Relaxed structures: LiZnPS4

In LiZnPS4, every Zn atom was replaced by Be or Cd. Each began in the structure of LiZnPS4, and the atoms and the lattice relaxed within its symmetry.

LiZnPS4 (I-4), relaxed in LDA (SIESTA):
{"group": "I-4", "cell": {"a": 5.599, "c": 8.861}, "sites": [["Li", "2b", 0, 0, 0.5], ["P", "2d", 0, 0.5, 0.75], ["S", "8g", 0.2252, 0.7325, 0.8613], ["Zn", "2a", 0, 0, 0]]}

LiCdPS4 (I-4), relaxed in PBEsol (VASP):
{"group": "I-4", "cell": {"a": 5.927, "c": 9.14}, "sites": [["Cd", "2a", 0, 0, 0], ["Li", "2b", 0, 0, 0.5], ["P", "2d", 0, 0.5, 0.75], ["S", "8g", 0.2045, 0.2799, 0.6388]]}

LiCdPS4 (I-4), relaxed in LDA (SIESTA):
{"group": "I-4", "cell": {"a": 5.771, "c": 9.101}, "sites": [["Cd", "2a", 0, 0, 0], ["Li", "2b", 0, 0, 0.5], ["P", "2d", 0, 0.5, 0.75], ["S", "8g", 0.2125, 0.2681, 0.6425]]}

LiCdPS4 (I-4), held on the lattice of LiZnPS4, relaxed in PBEsol (VASP):
{"group": "I-4", "cell": {"a": 5.723, "c": 8.891}, "sites": [["Cd", "2a", 0, 0, 0], ["Li", "2b", 0, 0, 0.5], ["P", "2d", 0, 0.5, 0.75], ["S", "8g", 0.2109, 0.2652, 0.6431]]}
